Relaxed structures: Y2PtSi

Films of Y2PtSi with (001) faces were cut to different thicknesses. Each has the bulk's composition, and bare surfaces. Indices refer to the conventional cell of the ordered crystal (P21/m). The in-plane lattice was held at the bulk's, and all atoms relaxed.

Y2PtSi (P21/m), relaxed in PBEsol:
{"group": "P2_1/m", "cell": {"a": 5.708, "b": 4.181, "c": 7.817, "beta": 110.69}, "sites": [["Pt", "2e", 0.3636, 0.25, 0.7149], ["Si", "2e", 0.3387, 0.25, 0.2099], ["Y", "2e", 0.2145, 0.75, 0.4386], ["Y", "2e", 0.2203, 0.75, 0.9165]]}

The (001) surface of Y2PtSi (P21/m), 7.3 Å film, relaxed in r2SCAN:
8
Lattice="5.7674 0 0 0 4.2289 0 0 0 19.091" pbc="T T F"
Y 4.224 1.057 6.604
Si 1.412 1.057 7.416
Pt 2.97 3.172 7.872
Y 0.045 3.172 9.069
Y 2.937 1.057 10.022
Pt 0.011 1.057 11.219
Si 1.569 3.172 11.675
Y 4.525 3.172 12.487

The (001) surface of Y2PtSi (P21/m), 7.3 Å film, relaxed in PBEsol:
8
Lattice="5.708 0 0 0 4.1812 0 0 0 19.091" pbc="T T F"
Y 4.198 1.045 6.617
Si 1.406 1.045 7.448
Pt 2.924 3.136 7.876
Y 0.032 3.136 9.062
Y 2.919 1.045 10.029
Pt 0.027 1.045 11.215
Si 1.544 3.136 11.643
Y 4.46 3.136 12.474

The (001) surface of Y2PtSi (P21/m), 14.6 Å film, relaxed in r2SCAN:
16
Lattice="5.7674 0 0 0 4.2289 0 0 0 26.4031" pbc="T T F"
Y 4.201 1.057 6.583
Si 1.381 1.057 7.4
Pt 2.916 3.172 7.819
Y 0.014 3.172 9.038
Y 2.931 1.057 9.964
Pt 0.07 1.057 11.075
Si 1.616 3.172 11.646
Y 4.501 3.172 12.596
Y 1.461 1.057 13.807
Si 4.347 1.057 14.757
Pt 0.125 3.172 15.328
Y 3.031 3.172 16.439
Y 0.181 1.057 17.365
Pt 3.047 1.057 18.584
Si 4.582 3.172 19.003
Y 1.762 3.172 19.82

The (001) surface of Y2PtSi (P21/m), 14.6 Å film, relaxed in PBEsol:
16
Lattice="5.708 0 0 0 4.1812 0 0 0 26.4031" pbc="T T F"
Y 4.192 1.045 6.634
Si 1.389 1.045 7.463
Pt 2.89 3.136 7.861
Y 0.025 3.136 9.065
Y 2.932 1.045 10.009
Pt 0.099 1.045 11.094
Si 1.601 3.136 11.655
Y 4.448 3.136 12.605
Y 1.453 1.045 13.798
Si 4.3 1.045 14.748
Pt 0.095 3.136 15.309
Y 2.97 3.136 16.394
Y 0.168 1.045 17.338
Pt 3.012 1.045 18.542
Si 4.513 3.136 18.94
Y 1.709 3.136 19.769

The (001) surface of Y2PtSi (P21/m), 21.9 Å film, relaxed in r2SCAN:
24
Lattice="5.7674 0 0 0 4.2289 0 0 0 33.7151" pbc="T T F"
Y 4.219 1.057 6.547
Si 1.398 1.057 7.361
Pt 2.928 3.172 7.777
Y 0.028 3.172 8.999
Y 2.944 1.057 9.93
Pt 0.08 1.057 11.032
Si 1.615 3.172 11.61
Y 4.501 3.172 12.547
Y 1.466 1.057 13.773
Si 4.343 1.057 14.715
Pt 0.106 3.172 15.271
Y 3 3.172 16.423
Y 0.176 1.057 17.292
Pt 3.071 1.057 18.444
Si 4.601 3.172 19
Y 1.711 3.172 19.942
Y 4.443 1.057 21.168
Si 1.562 1.057 22.105
Pt 3.097 3.172 22.683
Y 0.233 3.172 23.785
Y 3.149 1.057 24.716
Pt 0.249 1.057 25.938
Si 1.779 3.172 26.354
Y 4.725 3.172 27.169

The (001) surface of Y2PtSi (P21/m), 21.9 Å film, relaxed in PBEsol:
24
Lattice="5.708 0 0 0 4.1812 0 0 0 33.7151" pbc="T T F"
Y 4.21 1.045 6.633
Si 1.407 1.045 7.463
Pt 2.902 3.136 7.853
Y 0.039 3.136 9.06
Y 2.945 1.045 10.012
Pt 0.111 1.045 11.087
Si 1.603 3.136 11.657
Y 4.453 3.136 12.592
Y 1.466 1.045 13.799
Si 4.305 1.045 14.737
Pt 0.096 3.136 15.286
Y 2.962 3.136 16.414
Y 0.182 1.045 17.301
Pt 3.048 1.045 18.429
Si 4.547 3.136 18.978
Y 1.678 3.136 19.916
Y 4.399 1.045 21.123
Si 1.541 1.045 22.059
Pt 3.033 3.136 22.628
Y 0.199 3.136 23.703
Y 3.105 1.045 24.655
Pt 0.242 1.045 25.862
Si 1.737 3.136 26.252
Y 4.642 3.136 27.082
